Relaxed structures: Mg2AgCuAs2

Films of Mg2AgCuAs2 with (001) faces were cut to different thicknesses. Each has the bulk's composition, and bare surfaces. The in-plane lattice was held at the bulk's, and all atoms relaxed.

The (001) surface of Mg2AgCuAs2 (P-4m2), 6.6 Å film, relaxed in PBE (VASP):
6
Lattice="4.0607 0 0 0 4.0607 0 0 0 17.3072" pbc="T T F"
As 2.03 0 6.728
Mg 0 2.03 6.652
Cu 0 0 8.654
Ag 2.03 2.03 8.654
As 0 2.03 10.579
Mg 2.03 0 10.655

The (001) surface of Mg2AgCuAs2 (P-4m2), 13.3 Å film, relaxed in PBE (VASP):
12
Lattice="4.0607 0 0 0 4.0607 0 0 0 23.9376" pbc="T T F"
Mg 0 2.03 6.648
As 2.03 0 6.742
Cu 0 0 8.743
Ag 2.03 2.03 8.663
As 0 2.03 10.454
Mg 2.03 0 10.8
Mg 0 2.03 13.138
As 2.03 0 13.484
Cu 0 0 15.194
Ag 2.03 2.03 15.274
As 0 2.03 17.195
Mg 2.03 0 17.29

The (001) surface of Mg2AgCuAs2 (P-4m2), 19.9 Å film, relaxed in PBE (VASP):
18
Lattice="4.0607 0 0 0 4.0607 0 0 0 30.568" pbc="T T F"
Mg 0 2.03 6.644
As 2.03 0 6.741
Cu 0 0 8.737
Ag 2.03 2.03 8.662
As 0 2.03 10.455
Mg 2.03 0 10.803
Mg 0 2.03 13.135
As 2.03 0 13.497
Cu 0 0 15.284
Ag 2.03 2.03 15.284
As 0 2.03 17.07
Mg 2.03 0 17.433
Mg 0 2.03 19.765
As 2.03 0 20.113
Cu 0 0 21.831
Ag 2.03 2.03 21.906
As 0 2.03 23.827
Mg 2.03 0 23.924
